Monoclinic Rb2HfCl2Br4 from first principles

This crystal was derived from Rb2TiCl2Br4 (C2/m) by replacing Ti by Hf.

How was it computed?
Our DFT code relaxed the cell in r2SCAN, with our DFT code's soft PAW datasets, plane waves to 500 eV, Gaussian smearing of 0.02 eV. That geometry also served for the hybrid HSE06 (VASP). A copy was also relaxed with PBEsol (our DFT code).

Computing times, on virtual CPUs of a shared AMD EPYC server
Method | k-points | One run
r2SCAN (our DFT code) | 4×4×4 | 60 s on 1 CPU
PBEsol (our DFT code) | 4×4×4 | 33 s on 1 CPU
LAK (VASP) | 4×4×4 | not given
mTASK (VASP) | 4×4×4 | not given
HISS (our DFT code) | 2×2×2 | 53 s on 1 CPU
HSE06 (VASP) | 2×2×2 | not given
HSE06+BSE (VASP) | 4×4×4 | not given
One run is the wall time to compute the 9-atom cell from scratch, at fixed geometry with those k-points, plus any analysis of its bands, orbitals and charges, which differs between methods. The time of a method with +BSE in its name includes its semilocal bands and screening, but not the run whose gap it borrows.

An atom moved by 1.1 Å as the cell relaxed, so its bonds may not be those that it was built with. The cell's proportions changed by 91% as it relaxed. The formation energy's elemental references include the Br2 molecule.

Where are the atoms?
The crystal is monoclinic (C2/m). Its primitive cell in POSCAR format:
Rb2HfCl2Br4
1.0
6.1452 -3.777 -1.7561
6.1452 3.777 -1.7561
-2.7084 0 7.1653
Cl Hf Br Rb
2 1 4 2
Direct
0.2363 0.2363 0.2725
0.7637 0.7637 0.7275
0 0 0
0.7751 0.2648 0.7786
0.2249 0.7352 0.2214
0.7352 0.2249 0.2214
0.2648 0.7751 0.7786
0.2487 0.2487 0.7324
0.7513 0.7513 0.2676

Hf has 4 Br at 2.62 and 2 Cl at 2.44 Å.

What is known of its stability?
At 0 K, r2SCAN finds a vibration that is very soft or unstable.

What does the calculation predict?
Property | r2SCAN | HSE06 | PBEsol
Band gap (eV) | 3.66 | 4.40 | 3.15
Formation energy (eV/atom) | −2.095 | n/a | −1.870
Volume per atom (Å³) | 32.97 | n/a | 31.83
Mean static permittivity | 7.4 | n/a | 8.8
Mean electronic permittivity | 3.01 | n/a | 3.31
Highest TO phonon at Γ (cm⁻¹) | 296 | n/a | 292

In r2SCAN the gap is direct; the valence edge is mainly Br p; the conduction edge is mainly Hf d. Excitons were added by the Bethe-Salpeter equation (HSE06+BSE, in VASP), on r2SCAN bands moved rigidly to the gap of HSE06. In tests, such excitons' binding energies lay 10 to 90% above those of published calculations. The ions are held still. In a polar crystal their screening weakens the real binding, at times severalfold if it is well under 1 eV. The equation's k-mesh and limited bands can put its refractive index 5% off, or 10% near the absorption edge. HSE06's gap is often 1 to 3 eV too narrow in a wide-gap crystal, and about 1 eV in a thin film, which puts the excitons too low by as much, and an index up to 15% too high. In HSE06+BSE, the lowest direct exciton's binding energy is 1.51 eV, the lowest bright exciton's energy is 3.10 eV and the mean refractive index at 589 nm is 1.97. The binding energy counts from the smallest direct gap, and that exciton is dark or weak.